Relaxed structures: VO2

Biaxial strain was applied to VO2 in the (001) plane. Positive strain is tensile. The atoms and the rest of the lattice relaxed, so that the only stress is the imposed one.

VO2 (Cmcm), spin-polarized, relaxed in PBEsol (VASP):
{"group": "Cmcm", "cell": {"a": 5.626, "b": 8.302, "c": 5.901}, "sites": [["O", "8f", 0, 0.2315, 0.0266], ["O", "8g", 0.2346, 0.0218, 0.75], ["V", "4a", 0, 0, 0], ["V", "4c", 0, 0.3554, 0.25]]}

VO2 (Cmcm), +0.75% biaxial strain in the (001) plane, spin-polarized, relaxed in r2SCAN (VASP) (doubtful: the run may have ended in a false, metastable or unconverged electronic or spin state):
{"group": "Cmcm", "cell": {"a": 5.652, "b": 8.344, "c": 6.101}, "sites": [["O", "8f", 0, 0.2317, 0.5332], ["O", "8g", 0.2336, 0.0258, 0.25], ["V", "4a", 0, 0, 0], ["V", "4c", 0, 0.3552, 0.75]]}

VO2 (Cmcm), +0.75% biaxial strain in the (001) plane, spin-polarized, relaxed in PBEsol (VASP):
{"group": "Cmcm", "cell": {"a": 5.668, "b": 8.364, "c": 5.864}, "sites": [["O", "8f", 0, 0.2306, 0.5267], ["O", "8g", 0.2349, 0.0233, 0.25], ["V", "4a", 0, 0, 0], ["V", "4c", 0, 0.3548, 0.75]]}

VO2 (Cmcm), +1.5% biaxial strain in the (001) plane, spin-polarized, relaxed in r2SCAN (VASP) (doubtful: the cells may be in different spin or electronic states, so their differences needn't come from the stated change):
{"group": "Cmcm", "cell": {"a": 5.694, "b": 8.406, "c": 5.968}, "sites": [["O", "8f", 0, 0.2346, 0.0299], ["O", "8g", 0.2351, 0.0231, 0.75], ["V", "4a", 0, 0, 0], ["V", "4c", 0, 0.3561, 0.25]]}

VO2 (Cmcm), +1.5% biaxial strain in the (001) plane, spin-polarized, relaxed in PBEsol (VASP):
{"group": "Cmcm", "cell": {"a": 5.71, "b": 8.427, "c": 5.831}, "sites": [["O", "8f", 0, 0.2297, 0.027], ["O", "8g", 0.2351, 0.0247, 0.75], ["V", "4a", 0, 0, 0], ["V", "4c", 0, 0.3542, 0.25]]}

VO2 (Cmcm), +2.25% biaxial strain in the (001) plane, spin-polarized, relaxed in r2SCAN (VASP) (doubtful: the cells may be in different spin or electronic states, so their differences needn't come from the stated change):
{"group": "Cmcm", "cell": {"a": 5.736, "b": 8.468, "c": 5.922}, "sites": [["O", "8f", 0, 0.234, 0.5295], ["O", "8g", 0.2354, 0.0244, 0.25], ["V", "4a", 0, 0, 0], ["V", "4c", 0, 0.3555, 0.75]]}

VO2 (Cmcm), +2.25% biaxial strain in the (001) plane, spin-polarized, relaxed in PBEsol (VASP):
{"group": "Cmcm", "cell": {"a": 5.753, "b": 8.489, "c": 5.8}, "sites": [["O", "8f", 0, 0.2288, 0.5272], ["O", "8g", 0.2353, 0.0262, 0.25], ["V", "4a", 0, 0, 0], ["V", "4c", 0, 0.3536, 0.75]]}

VO2 (Cmcm), +2.25% biaxial strain in the (001) plane, other dimensions held, spin-polarized, relaxed in r2SCAN (VASP) (doubtful: the run may have ended in a false, metastable or unconverged electronic or spin state):
{"group": "Cmcm", "cell": {"a": 5.736, "b": 8.468, "c": 6.092}, "sites": [["O", "8f", 0, 0.2297, 0.5353], ["O", "8g", 0.234, 0.0295, 0.25], ["V", "4a", 0, 0, 0], ["V", "4c", 0, 0.3538, 0.75]]}

VO2 (Cmcm), +2.25% biaxial strain in the (001) plane, other dimensions held, spin-polarized, relaxed in PBEsol (VASP):
{"group": "Cmcm", "cell": {"a": 5.753, "b": 8.489, "c": 5.901}, "sites": [["O", "8f", 0, 0.2283, 0.5309], ["O", "8g", 0.2338, 0.0278, 0.25], ["V", "4a", 0, 0, 0], ["V", "4c", 0, 0.3533, 0.75]]}
